Relaxed structures: GaAl2PAs2

One point defect at a time was put into GaAl2PAs2: Ga-on-Al antisite (next to 1 As and 3 P); Ga vacancy; Al-on-As antisite (next to 1 Al and 3 Ga). The perfect cell has 24 atoms. Its lattice was held, and the atoms relaxed.

A neutral Ga-on-Al antisite (next to 1 As and 3 P) in GaAl2PAs2 (P3m1), 24-atom cell, relaxed in PBEsol (VASP):
{"group": "P3m1", "cell": {"a": 7.927, "c": 9.698}, "sites": [["Al", "1b", "1/3", "2/3", 0.6607], ["Al", "3d", 0.3329, 0.1664, 0.6606], ["Al", "3d", 0.5, 0, 0.3401], ["As", "1a", 0, 0, 0.0859], ["As", "1c", "2/3", "1/3", 0.7467], ["As", "3d", 0.1666, 0.3333, 0.7476], ["As", "3d", 0.5001, 0.0002, 0.0866], ["Ga", "1a", 0, 0, 0.3387], ["Ga", "1c", "2/3", "1/3", 0.9993], ["Ga", "3d", 0.1669, 0.3338, 0.0001], ["P", "1b", "1/3", "2/3", 0.4159], ["P", "3d", 0.3328, 0.1664, 0.4159]]}

A neutral Ga vacancy in GaAl2PAs2 (P3m1), 24-atom cell, relaxed in PBEsol (VASP):
{"group": "P3m1", "cell": {"a": 7.927, "c": 9.698}, "sites": [["Al", "1b", "1/3", "2/3", 0.3444], ["Al", "1c", "2/3", "1/3", 0.6586], ["Al", "3d", 0.1607, 0.3214, 0.6661], ["Al", "3d", 0.3317, 0.1659, 0.3338], ["As", "1a", 0, 0, 0.7778], ["As", "1b", "1/3", "2/3", 0.0863], ["As", "3d", 0.0014, 0.5007, 0.7465], ["As", "3d", 0.3053, 0.1526, 0.0764], ["Ga", "3d", 0.5023, 0.0046, 0.0009], ["P", "1c", "2/3", "1/3", 0.4111], ["P", "3d", 0.1649, 0.3298, 0.417]]}

A neutral Al-on-As antisite (next to 1 Al and 3 Ga) in GaAl2PAs2 (P3m1), 24-atom cell, relaxed in PBEsol (VASP):
{"group": "P3m1", "cell": {"a": 7.927, "c": 9.698}, "sites": [["Al", "1a", 0, 0, 0.0972], ["Al", "1a", 0, 0, 0.3547], ["Al", "1b", "1/3", "2/3", 0.6524], ["Al", "3d", 0.3379, 0.1689, 0.6624], ["Al", "3d", 0.5004, 0.0008, 0.3405], ["As", "1c", "2/3", "1/3", 0.7546], ["As", "3d", 0.0015, 0.5008, 0.0865], ["As", "3d", 0.168, 0.336, 0.7418], ["Ga", "1c", "2/3", "1/3", 0.0036], ["Ga", "3d", 0.1675, 0.335, 0.9914], ["P", "1b", "1/3", "2/3", 0.4104], ["P", "3d", 0.3378, 0.1689, 0.4198]]}
